Relaxed structures: RbAuI3

Films of RbAuI3 with (100) faces were cut to different thicknesses. Each has the bulk's composition, and bare surfaces. The in-plane lattice was held at the bulk's, and all atoms relaxed.

RbAuI3 (C2/m), relaxed in r2SCAN (VASP):
{"group": "C2/m", "cell": {"a": 13.514, "b": 7.998, "c": 8.841, "beta": 118.02}, "sites": [["Au", "2a", 0, 0, 0], ["Au", "2d", 0, 0.5, 0.5], ["I", "4i", 0.2172, 0.5, 0.6401], ["I", "8j", 0.0389, 0.2354, 0.8191], ["Rb", "4i", 0.2226, 0.5, 0.222]]}

RbAuI3 (C2/m), relaxed in PBEsol (VASP):
{"group": "C2/m", "cell": {"a": 13.349, "b": 7.896, "c": 8.435, "beta": 118.49}, "sites": [["Au", "2a", 0, 0, 0], ["Au", "2d", 0, 0.5, 0.5], ["I", "4i", 0.2216, 0.5, 0.6536], ["I", "8j", 0.0321, 0.2381, 0.8036], ["Rb", "4i", 0.2246, 0.5, 0.2179]]}

The (100) surface of RbAuI3 (C2/m), 5.9 Å film, relaxed in r2SCAN (VASP):
10
Lattice="8.8374 0 0 0 7.9999 0 0 0 18.2677" pbc="T T F"
I 7.619 0 6.537
Rb 4.029 0 6.958
I 1.49 2.149 8.58
I 1.49 5.85 8.58
Au 7.753 0 9.134
Au 3.334 4 9.134
I 5.178 2.149 9.688
I 5.178 5.85 9.688
Rb 2.64 0 11.309
I 7.887 0 11.73

The (100) surface of RbAuI3 (C2/m), 5.9 Å film, relaxed in PBEsol (VASP):
10
Lattice="8.4349 0 0 0 7.8951 0 0 0 18.2677" pbc="T T F"
I 7.282 0 6.535
Rb 3.713 0 6.97
I 1.312 2.104 8.702
I 1.312 5.791 8.702
Au 7.4 0 9.134
Au 3.182 3.948 9.134
I 5.053 2.104 9.565
I 5.053 5.791 9.565
Rb 2.652 0 11.298
I 7.518 0 11.732

The (100) surface of RbAuI3 (C2/m), 11.7 Å film, relaxed in r2SCAN (VASP):
20
Lattice="8.8374 0 0 0 7.9999 0 0 0 24.1324" pbc="T T F"
I 7.523 0 6.343
Rb 3.891 0 6.96
I 1.428 2.131 8.727
I 1.428 5.869 8.727
Au 7.748 0 8.925
Au 3.283 4 9.18
I 5.147 2.132 9.631
I 5.147 5.868 9.631
I 7.89 0 11.526
Rb 2.743 0 11.847
Rb 7.26 4 12.285
I 2.113 4 12.606
I 4.856 1.868 14.501
I 4.856 6.132 14.501
Au 6.719 0 14.952
Au 2.255 4 15.208
I 8.575 1.869 15.405
I 8.575 6.131 15.405
Rb 6.112 4 17.172
I 2.48 4 17.789

The (100) surface of RbAuI3 (C2/m), 11.7 Å film, relaxed in PBEsol (VASP):
20
Lattice="8.4349 0 0 0 7.8951 0 0 0 24.1324" pbc="T T F"
I 7.191 0 6.423
Rb 3.588 0 7.014
I 1.25 2.082 8.848
I 1.25 5.813 8.848
Au 7.345 0 9.016
Au 3.118 3.948 9.213
I 4.998 2.087 9.569
I 4.998 5.808 9.569
I 7.471 0 11.622
Rb 2.688 0 11.807
Rb 6.86 3.948 12.326
I 2.076 3.948 12.511
I 4.549 1.861 14.563
I 4.549 6.034 14.563
Au 6.429 0 14.919
Au 2.203 3.948 15.117
I 8.298 1.866 15.284
I 8.298 6.029 15.284
Rb 5.96 3.948 17.118
I 2.356 3.948 17.71

The (100) surface of RbAuI3 (C2/m), 17.6 Å film, relaxed in r2SCAN (VASP):
30
Lattice="8.8374 0 0 0 7.9999 0 0 0 29.9971" pbc="T T F"
I 7.551 0 6.322
Rb 3.919 0 6.874
I 1.456 2.129 8.612
I 1.456 5.871 8.612
Au 7.759 0 8.907
Au 3.306 4 9.084
I 5.17 2.133 9.553
I 5.17 5.867 9.553
I 7.902 0 11.51
Rb 2.786 0 11.765
Rb 7.166 4 12.305
I 2.058 4 12.414
I 4.81 1.881 14.579
I 4.81 6.118 14.579
Au 6.669 0 14.999
Au 2.25 4 14.999
I 8.527 1.881 15.418
I 8.527 6.118 15.418
I 2.442 4 17.583
Rb 6.171 4 17.692
Rb 1.714 0 18.232
I 5.435 0 18.487
I 8.167 2.133 20.444
I 8.167 5.867 20.444
Au 1.193 4 20.913
Au 5.578 0 21.09
I 3.044 2.129 21.385
I 3.044 5.871 21.385
Rb 0.58 0 23.123
I 5.786 0 23.675

The (100) surface of RbAuI3 (C2/m), 17.6 Å film, relaxed in PBEsol (VASP):
30
Lattice="8.4349 0 0 0 7.8951 0 0 0 29.9971" pbc="T T F"
I 7.21 0 6.447
Rb 3.61 0 6.99
I 1.263 2.08 8.794
I 1.263 5.815 8.794
Au 7.358 0 9.041
Au 3.128 3.948 9.178
I 5.008 2.088 9.551
I 5.008 5.807 9.551
I 7.473 0 11.649
Rb 2.711 0 11.794
I 2.019 3.948 12.402
Rb 6.777 3.948 12.372
I 4.498 1.879 14.648
I 4.498 6.016 14.648
Au 6.365 0 14.999
Au 2.147 3.948 14.999
I 8.232 1.879 15.349
I 8.232 6.016 15.349
I 2.276 3.948 17.595
Rb 5.952 3.948 17.625
Rb 1.583 0 18.203
I 5.257 0 18.348
I 7.722 2.088 20.446
I 7.722 5.807 20.446
Au 1.167 3.948 20.819
Au 5.372 0 20.956
I 3.031 2.08 21.203
I 3.031 5.815 21.203
Rb 0.685 0 23.007
I 5.52 0 23.55
